Trigonal WCrSi4C6 from first principles

WCrSi4C6 was built from WMoSi4C6 (P3m1; itself made from SiC by substitution) by replacing Mo by Cr.

Method
r2SCAN: meta-GGA DFT (VASP), gave the structure
PBEsol: plane-wave DFT (VASP), relaxed for itself
SevenNet-0: machine-learned potential, relaxed for itself

Computing times, on virtual CPUs of a shared Intel Xeon server
Method | k-points | One run
r2SCAN (VASP) | 13×13×2 | not given
r2SCAN (GPAW) | 13×13×2 | 6.6 min on 8 CPUs
PBEsol (VASP) | 13×13×2 | not given
SevenNet-0 | n/a | under 1 s on 1 CPU
One run is the wall time to compute the 12-atom cell from scratch, at fixed geometry with those k-points, plus any analysis of its bands, orbitals and charges, which differs between methods.

r2SCAN tends to overstate a metal's moments. The formation energy's elemental references include diamond-cubic C. The spins were started parallel, and another order may lie lower.

Structure
data_WCrSi4C6
_symmetry_space_group_name_H-M 'P3m1'
_symmetry_Int_Tables_number 156
_cell_length_a 3.097
_cell_length_b 3.097
_cell_length_c 15.841
_cell_angle_alpha 90
_cell_angle_beta 90
_cell_angle_gamma 120
loop_
_atom_site_label
_atom_site_fract_x
_atom_site_fract_y
_atom_site_fract_z
C1 0.3333 0.6667 0.8697
C2 0.3333 0.6667 0.38
C3 0.6667 0.3333 0.7114
C4 0 0 0.2223
C5 0 0 0.5376
C6 0.6667 0.3333 0.0288
Si1 0.6667 0.3333 0.8314
Si2 0 0 0.3435
Si3 0.3333 0.6667 0.5025
Si4 0.3333 0.6667 0.9909
Cr1 0 0 0.6655
W1 0.6667 0.3333 0.1627

Stability
At 0 K, SevenNet-0 finds no imaginary vibration in a supercell of 48 atoms.

Properties
Property | Method and value
Formation energy (eV/atom) | r2SCAN gives 0.014, PBEsol gives 0.108, SevenNet-0 gives −0.021
Spin moment per atom (μB) | r2SCAN gives 0.17, PBEsol gives 0.16
Volume per atom (Å³) | r2SCAN gives 10.97, PBEsol gives 10.86, SevenNet-0 gives 10.74
Bulk modulus (GPa) | SevenNet-0 gives 207

It has no band gap in r2SCAN. The hybrid HSE06 in the program VASP has no result, as it failed a test of convergence.